Computed properties of AuGaAl (R-3m)

The starting structure is that of AuGa2 (Fm-3m), with 1/2 of the Ga replaced by Al in one ordered arrangement.

PBEsol: plane-wave DFT (GPAW), gave the structure
PET-MAD-S 1.6: machine-learned potential, relaxed for itself

Computing times, on virtual CPUs of a shared server
Method | k-points | One run
PBEsol (GPAW) | 10×10×10 | 2.9 min on 4 CPUs
PET-MAD-S 1.6 | n/a | under 1 s on 1 CPU
One run is the wall time to compute the 6-atom cell from scratch, at fixed geometry with those k-points, plus any analysis of its bands, orbitals and charges, which differs between methods.

The density of states is a broadened average over interpolated bands, and can be 20% or more from the value at the Fermi level itself.

The crystal is trigonal (R-3m). Its primitive cell in JSON:
{"lattice_angstrom": [[2.1352, 3.6982, 0.0], [-2.1352, 3.6982, 0.0], [0.0, -2.4655, 6.9742]], "species": ["Al", "Al", "Ga", "Ga", "Au", "Au"], "fractional": [[0.3755, 0.3755, 0.1265], [0.6245, 0.6245, 0.8735], [0.8747, 0.8747, 0.6241], [0.1253, 0.1253, 0.3759], [0.2522, 0.2522, 0.7565], [0.7478, 0.7478, 0.2435]]}

Property | PBEsol | PET-MAD-S 1.6
Formation energy (eV/atom) | −0.365 | −0.352
Volume per atom (Å³) | 18.36 | 18.53
Bulk modulus (GPa) | n/a | 96
Density of states at E_F (states/eV per atom) | 0.28 | n/a

It has no band gap in PBEsol.

At 0 K, PET-MAD-S 1.6 finds no imaginary vibration in a supercell of 24 atoms.